Relaxed structures: Fe4O3F5

One point defect at a time was put into Fe4O3F5: O vacancy (site 2 of 3); O vacancy (site 3 of 3). The perfect cell has 24 atoms. Its lattice was held, and the atoms relaxed.

Fe4O3F5 (Amm2), spin-polarized, relaxed in PBE (VASP):
{"group": "Amm2", "cell": {"a": 6.043, "b": 7.084, "c": 6.387}, "sites": [["F", "2b", 0.5, 0, 0.2866], ["F", "8f", 0.2546, 0.2032, 0.0012], ["Fe", "2a", 0, 0, 0.0109], ["Fe", "2b", 0.5, 0, 0.969], ["Fe", "4c", 0.2353, 0, 0.5123], ["O", "2a", 0, 0, 0.3035], ["O", "2a", 0, 0, 0.7155], ["O", "2b", 0.5, 0, 0.6852]]}

A neutral O vacancy (site 2 of 3) in Fe4O3F5 (Amm2), 24-atom cell, spin-polarized, relaxed in PBE (VASP):
{"group": "Imm2", "cell": {"a": 7.084, "b": 12.086, "c": 6.387}, "sites": [["F", "2a", 0, 0, 0.7158], ["F", "2b", 0, 0.5, 0.6547], ["F", "8e", 0.198, 0.3831, 0.0084], ["F", "8e", 0.2211, 0.1189, 0.9931], ["Fe", "2a", 0, 0, 0.0283], ["Fe", "2b", 0, 0.5, 0.9718], ["Fe", "4d", 0, 0.1279, 0.4923], ["Fe", "4d", 0, 0.2425, 0.9998], ["Fe", "4d", 0, 0.3476, 0.506], ["O", "2a", 0, 0, 0.3106], ["O", "4d", 0, 0.2397, 0.715], ["O", "4d", 0, 0.243, 0.2859]]}

A neutral O vacancy (site 3 of 3) in Fe4O3F5 (Amm2), 24-atom cell, spin-polarized, relaxed in PBE (VASP):
{"group": "Imm2", "cell": {"a": 7.084, "b": 12.086, "c": 6.387}, "sites": [["F", "4d", 0, 0.2541, 0.7076], ["F", "8e", 0.1906, 0.1184, 0.9842], ["F", "8e", 0.2099, 0.3723, 0.0016], ["Fe", "2a", 0, 0, 0.0698], ["Fe", "2b", 0, 0.5, 0.9849], ["Fe", "4d", 0, 0.1388, 0.4809], ["Fe", "4d", 0, 0.2521, 0.0204], ["Fe", "4d", 0, 0.3875, 0.4809], ["O", "2a", 0, 0, 0.3537], ["O", "2b", 0, 0.5, 0.275], ["O", "2b", 0, 0.5, 0.6938], ["O", "4d", 0, 0.2581, 0.3019]]}
